Relaxed structures: Al4Ti2C5

One point defect at a time was put into Al4Ti2C5: C vacancy (next to 3 Al and 3 Ti); Ti vacancy. The perfect cell has 33 atoms. Its lattice was held, and the atoms relaxed.

Al4Ti2C5 (R-3m), relaxed in r2SCAN (VASP):
{"group": "R-3m", "cell": {"a": 3.243, "c": 39.588}, "sites": [["Al", "6c", 0, 0, 0.0857], ["Al", "6c", 0, 0, 0.1901], ["C", "3a", 0, 0, 0], ["C", "6c", 0, 0, 0.1346], ["C", "6c", 0, 0, 0.2704], ["Ti", "6c", 0, 0, 0.3641]]}

Al4Ti2C5 (R-3m), relaxed in PBEsol (VASP):
{"group": "R-3m", "cell": {"a": 3.239, "c": 39.385}, "sites": [["Al", "6c", 0, 0, 0.085], ["Al", "6c", 0, 0, 0.1904], ["C", "3a", 0, 0, 0], ["C", "6c", 0, 0, 0.1343], ["C", "6c", 0, 0, 0.2711], ["Ti", "6c", 0, 0, 0.3637]]}

A neutral C vacancy (next to 3 Al and 3 Ti) in Al4Ti2C5 (R-3m), 33-atom cell, relaxed in r2SCAN (VASP):
32
Lattice="4.8642 -2.8083 0 -4.8642 -2.8083 0 1.6214 -0.9361 -13.196" pbc="T T T"
Ti 1.622 -4.681 -12.045
Ti 0 -1.872 -11.921
Ti 3.242 -1.872 -11.921
C -1.613 -2.813 -10.685
C 1.622 -2.797 -10.685
C 4.855 -2.815 -10.685
Al 0.014 -3.753 -9.8
Al 3.229 -3.753 -9.797
Al -3.243 -3.728 -9.797
C -3.243 -3.743 -7.86
C 0.001 -3.745 -7.866
C 3.241 -3.745 -7.86
Al -0.001 -5.612 -7.561
Al -1.616 -2.812 -7.561
Al 1.617 -2.809 -7.561
Al -3.243 -3.744 -5.719
Al 0.001 -3.745 -5.686
Al 3.242 -3.745 -5.719
C -1.622 -2.808 -5.331
C 1.622 -2.807 -5.331
C 4.864 -2.81 -5.331
Al 4.864 -2.911 -3.434
Al -1.71 -2.757 -3.434
Al 1.711 -2.757 -3.434
C 3.243 -3.744 -2.485
C 1.621 -0.936 -2.485
Ti 1.758 -4.759 -1.141
Ti 3.106 -1.951 -1.141
Ti 0 -1.714 -1.141
C 0 -5.597 -0.021
C -1.605 -2.818 -0.021
C 1.604 -2.818 -0.021

A neutral C vacancy (next to 3 Al and 3 Ti) in Al4Ti2C5 (R-3m), 33-atom cell, relaxed in PBEsol (VASP):
32
Lattice="4.8583 -2.8049 0 -4.8583 -2.8049 0 1.6194 -0.935 -13.1284" pbc="T T T"
Ti 1.62 -4.675 -11.998
Ti 0 -1.87 -11.874
Ti 3.239 -1.87 -11.874
C -1.61 -2.81 -10.659
C 1.62 -2.793 -10.659
C 4.848 -2.811 -10.659
Al -3.239 -3.723 -9.773
Al 0.015 -3.748 -9.775
Al 3.224 -3.748 -9.773
C -3.239 -3.738 -7.829
C 0.001 -3.741 -7.834
C 3.238 -3.741 -7.829
Al -0.001 -5.608 -7.533
Al -1.615 -2.807 -7.532
Al 1.617 -2.805 -7.533
Al -3.239 -3.739 -5.672
Al 0.001 -3.74 -5.655
Al 3.238 -3.74 -5.672
C -1.618 -2.806 -5.29
C 1.619 -2.805 -5.29
C 4.858 -2.805 -5.29
Al 4.858 -2.885 -3.383
Al -1.688 -2.765 -3.383
Al 1.688 -2.765 -3.383
C 3.239 -3.74 -2.439
C 1.619 -0.935 -2.439
Ti 1.757 -4.754 -1.128
Ti 3.102 -1.949 -1.128
Ti 0 -1.712 -1.128
C 0 -5.588 -0.021
C -1.6 -2.816 -0.021
C 1.6 -2.816 -0.021

A neutral Ti vacancy in Al4Ti2C5 (R-3m), 33-atom cell, relaxed in r2SCAN (VASP):
32
Lattice="4.8642 -2.8083 0 -4.8642 -2.8083 0 1.6214 -0.9361 -13.196" pbc="T T T"
Ti 1.62 -4.681 -11.911
Ti 0 -1.871 -11.911
C 1.528 -2.861 -10.689
C 4.957 -2.862 -10.69
C -1.622 -2.701 -10.689
Al -0.107 -3.805 -9.884
Al 3.242 -3.622 -9.884
Al 1.726 -0.997 -9.883
C -0.018 -3.755 -7.899
C 3.243 -3.724 -7.899
C 1.639 -0.946 -7.898
Al -1.621 -2.789 -7.57
Al 1.605 -2.818 -7.57
Al 4.881 -2.818 -7.571
Al -0.008 -3.749 -5.681
Al 3.243 -3.735 -5.681
Al 1.63 -0.941 -5.684
C -1.623 -2.802 -5.317
C 1.615 -2.811 -5.317
C 4.873 -2.813 -5.317
Al -1.603 -2.794 -3.355
Al 1.618 -2.831 -3.355
Al 4.85 -2.8 -3.354
C -0.001 -3.746 -2.479
C 3.243 -3.743 -2.479
C 1.623 -0.937 -2.437
Ti 1.622 -4.734 -1.127
Ti 0.047 -1.846 -1.127
Ti 3.198 -1.846 -1.131
C 1.622 -2.928 -0.053
C -1.518 -2.749 -0.053
C 4.761 -2.749 -0.052

A neutral Ti vacancy in Al4Ti2C5 (R-3m), 33-atom cell, relaxed in PBEsol (VASP):
32
Lattice="4.8583 -2.8049 0 -4.8583 -2.8049 0 1.6194 -0.935 -13.1284" pbc="T T T"
Ti 1.618 -4.675 -11.862
Ti 0 -1.869 -11.862
C 1.53 -2.856 -10.676
C 4.947 -2.856 -10.676
C -1.62 -2.702 -10.676
Al -0.109 -3.802 -9.864
Al 3.238 -3.614 -9.864
Al 1.727 -0.997 -9.864
C -0.017 -3.75 -7.874
C 3.239 -3.72 -7.874
C 1.637 -0.945 -7.874
Al -1.619 -2.786 -7.546
Al 1.603 -2.815 -7.546
Al 4.875 -2.815 -7.547
Al -0.008 -3.745 -5.644
Al 3.239 -3.73 -5.644
Al 1.628 -0.94 -5.647
C -1.621 -2.798 -5.278
C 1.613 -2.807 -5.278
C 4.867 -2.81 -5.277
Al -1.601 -2.791 -3.309
Al 1.617 -2.827 -3.309
Al 4.844 -2.797 -3.309
C -0.001 -3.741 -2.427
C 3.239 -3.738 -2.427
C 1.621 -0.936 -2.387
Ti 1.62 -4.731 -1.107
Ti 0.049 -1.842 -1.107
Ti 3.191 -1.842 -1.111
C 1.62 -2.917 -0.042
C -1.522 -2.749 -0.042
C 4.761 -2.749 -0.042
